Relaxed structures: TiAgAl2

In TiAgAl2, every Ag atom was replaced by Nb, Ru or Ir. Each began in the structure of TiAgAl2, and the atoms and the lattice relaxed within its symmetry.

TiNbAl2 (I-4m2), relaxed in PBEsol (our DFT code):
{"group": "I-4m2", "cell": {"a": 3.851, "c": 8.731}, "sites": [["Al", "2b", 0, 0, 0.5], ["Al", "2d", 0, 0.5, 0.75], ["Nb", "2c", 0, 0.5, 0.25], ["Ti", "2a", 0, 0, 0]]}

TiNbAl2 (I-4m2), relaxed in PBE (Quantum ESPRESSO):
{"group": "I-4m2", "cell": {"a": 3.884, "c": 8.812}, "sites": [["Al", "2b", 0, 0, 0.5], ["Al", "2d", 0, 0.5, 0.75], ["Nb", "2c", 0, 0.5, 0.25], ["Ti", "2a", 0, 0, 0]]}

TiRuAl2 (F-43m), relaxed in PBEsol (our DFT code):
{"group": "F-43m", "cell": {"a": 6.096}, "sites": [["Al", "4b", 0, 0, 0.5], ["Al", "4c", 0.25, 0.25, 0.25], ["Ru", "4d", 0.25, 0.25, 0.75], ["Ti", "4a", 0, 0, 0]]}

TiRuAl2 (started in F-43m), relaxed in PBE (Quantum ESPRESSO):
{"group": "I-4m2", "cell": {"a": 4.35, "c": 6.154}, "sites": [["Al", "2b", 0, 0, 0.5], ["Al", "2d", 0, 0.5, 0.75], ["Ru", "2c", 0, 0.5, 0.25], ["Ti", "2a", 0, 0, 0]]}

TiIrAl2 (I-4m2), relaxed in PBE (Quantum ESPRESSO):
{"group": "I-4m2", "cell": {"a": 3.916, "c": 7.79}, "sites": [["Al", "2b", 0, 0, 0.5], ["Al", "2d", 0, 0.5, 0.75], ["Ir", "2c", 0, 0.5, 0.25], ["Ti", "2a", 0, 0, 0]]}

TiIrAl2 (I-4m2), held on the lattice of TiAgAl2, relaxed in PBEsol (our DFT code):
{"group": "I-4m2", "cell": {"a": 3.887, "c": 8.454}, "sites": [["Al", "2b", 0, 0, 0.5], ["Al", "2d", 0, 0.5, 0.75], ["Ir", "2c", 0, 0.5, 0.25], ["Ti", "2a", 0, 0, 0]]}

TiIrAl2 (I-4m2), held on the lattice of TiAgAl2, relaxed in PBE (Quantum ESPRESSO):
{"group": "I-4m2", "cell": {"a": 3.93, "c": 8.569}, "sites": [["Al", "2b", 0, 0, 0.5], ["Al", "2d", 0, 0.5, 0.75], ["Ir", "2c", 0, 0.5, 0.25], ["Ti", "2a", 0, 0, 0]]}

TiIrAl2 (I-4m2), held on the lattice of TiAgAl2, relaxed in r2SCAN (our DFT code):
{"group": "I-4m2", "cell": {"a": 3.904, "c": 8.511}, "sites": [["Al", "2b", 0, 0, 0.5], ["Al", "2d", 0, 0.5, 0.75], ["Ir", "2c", 0, 0.5, 0.25], ["Ti", "2a", 0, 0, 0]]}
